CaSbBr (Fmmm)

This crystal was built from BaSbBr (Fmmm; itself made from BaTe2 by substitution) by replacing Ba by Ca.

The geometry is from PBE (VASP, 450 eV cutoff) under symmetry constraints. Values from the machine-learned potential SevenNet-0 follow a separate relaxation.

Computing times, on virtual CPUs of a shared server
Method | k-points | One run
PBE (VASP) | 7×7×7 | 3.4 min on 1 CPU
SevenNet-0 | n/a | under 1 s on 1 CPU
One run is the wall time to compute the 6-atom cell from scratch, at fixed geometry with those k-points, plus any analysis of its bands, orbitals and charges, which differs between methods.

A machine-learned potential finds that this structure, once disturbed, distorts and gains at least 30 meV per atom. The density of states is a broadened average over interpolated bands, and can be 20% or more from the value at the Fermi level itself. The formation energy's elemental references include the Br2 molecule.

The crystal is orthorhombic (Fmmm). Its primitive cell in POSCAR format:
CaSbBr
1.0
0 5.7567 4.4964
3.4734 0 4.4964
3.4734 5.7567 0
Br Sb Ca
2 2 2
Direct
0.827 0.173 0.827
0.173 0.827 0.173
0.3407 0.3407 0.6593
0.6593 0.6593 0.3407
0.75 0.75 0.75
0.25 0.25 0.25

Formation energy (eV/atom): PBE gives −1.118, SevenNet-0 gives −1.190
Volume per atom (Å³): PBE gives 29.97, SevenNet-0 gives 30.30
Density of states at E_F (states/eV per atom): PBE gives 0.26

It has no band gap in PBE, and the states at the Fermi level are mainly Sb p. Local-orbital revPBE+D3(BJ) in the program CP2K disagrees on the volume per atom, giving 27.74 Å³.

At 0 K, SevenNet-0 finds it unstable against strain.